Relaxed structures: Co2Pt8ZnCd

Hydrostatic pressure was applied to Co2Pt8ZnCd. The atoms and the lattice relaxed at each pressure.

Co2Pt8ZnCd (I4/mmm), at 5 GPa, spin-polarized, relaxed in r2SCAN:
{"group": "I4/mmm", "cell": {"a": 3.883, "c": 22.941}, "sites": [["Cd", "2b", 0, 0, 0.5], ["Co", "4d", 0, 0.5, 0.25], ["Pt", "4e", 0, 0, 0.1741], ["Pt", "4e", 0, 0, 0.3259], ["Pt", "8g", 0, 0.5, 0.085], ["Zn", "2a", 0, 0, 0]]}

Co2Pt8ZnCd (I4/mmm), at 5 GPa, spin-polarized, relaxed in PBEsol:
{"group": "I4/mmm", "cell": {"a": 3.86, "c": 22.766}, "sites": [["Cd", "2b", 0, 0, 0.5], ["Co", "4d", 0, 0.5, 0.25], ["Pt", "4e", 0, 0, 0.1746], ["Pt", "4e", 0, 0, 0.3256], ["Pt", "8g", 0, 0.5, 0.0857], ["Zn", "2a", 0, 0, 0]]}

Co2Pt8ZnCd (I4/mmm), at 5 GPa, spin-polarized, relaxed in HSE06:
{"group": "I4/mmm", "cell": {"a": 3.889, "c": 23.206}, "sites": [["Cd", "2b", 0, 0, 0.5], ["Co", "4d", 0, 0.5, 0.25], ["Pt", "4e", 0, 0, 0.1717], ["Pt", "4e", 0, 0, 0.3284], ["Pt", "8g", 0, 0.5, 0.084], ["Zn", "2a", 0, 0, 0]]}

Co2Pt8ZnCd (I4/mmm), at 10 GPa, spin-polarized, relaxed in r2SCAN:
{"group": "I4/mmm", "cell": {"a": 3.86, "c": 22.777}, "sites": [["Cd", "2b", 0, 0, 0.5], ["Co", "4d", 0, 0.5, 0.25], ["Pt", "4e", 0, 0, 0.1741], ["Pt", "4e", 0, 0, 0.326], ["Pt", "8g", 0, 0.5, 0.0849], ["Zn", "2a", 0, 0, 0]]}

Co2Pt8ZnCd (I4/mmm), at 10 GPa, spin-polarized, relaxed in PBEsol:
{"group": "I4/mmm", "cell": {"a": 3.838, "c": 22.612}, "sites": [["Cd", "2b", 0, 0, 0.5], ["Co", "4d", 0, 0.5, 0.25], ["Pt", "4e", 0, 0, 0.1745], ["Pt", "4e", 0, 0, 0.3256], ["Pt", "8g", 0, 0.5, 0.0856], ["Zn", "2a", 0, 0, 0]]}

Co2Pt8ZnCd (I4/mmm), at 10 GPa, spin-polarized, relaxed in HSE06:
{"group": "I4/mmm", "cell": {"a": 3.863, "c": 23.031}, "sites": [["Cd", "2b", 0, 0, 0.5], ["Co", "4d", 0, 0.5, 0.25], ["Pt", "4e", 0, 0, 0.1719], ["Pt", "4e", 0, 0, 0.3283], ["Pt", "8g", 0, 0.5, 0.0839], ["Zn", "2a", 0, 0, 0]]}

Co2Pt8ZnCd (I4/mmm), at 15 GPa, spin-polarized, relaxed in r2SCAN:
{"group": "I4/mmm", "cell": {"a": 3.839, "c": 22.627}, "sites": [["Cd", "2b", 0, 0, 0.5], ["Co", "4d", 0, 0.5, 0.25], ["Pt", "4e", 0, 0, 0.1741], ["Pt", "4e", 0, 0, 0.3259], ["Pt", "8g", 0, 0.5, 0.0848], ["Zn", "2a", 0, 0, 0]]}

Co2Pt8ZnCd (I4/mmm), at 15 GPa, spin-polarized, relaxed in PBEsol:
{"group": "I4/mmm", "cell": {"a": 3.818, "c": 22.472}, "sites": [["Cd", "2b", 0, 0, 0.5], ["Co", "4d", 0, 0.5, 0.25], ["Pt", "4e", 0, 0, 0.1745], ["Pt", "4e", 0, 0, 0.3256], ["Pt", "8g", 0, 0.5, 0.0854], ["Zn", "2a", 0, 0, 0]]}

Co2Pt8ZnCd (I4/mmm), at 15 GPa, spin-polarized, relaxed in HSE06:
{"group": "I4/mmm", "cell": {"a": 3.841, "c": 22.871}, "sites": [["Cd", "2b", 0, 0, 0.5], ["Co", "4d", 0, 0.5, 0.25], ["Pt", "4e", 0, 0, 0.172], ["Pt", "4e", 0, 0, 0.3282], ["Pt", "8g", 0, 0.5, 0.0839], ["Zn", "2a", 0, 0, 0]]}
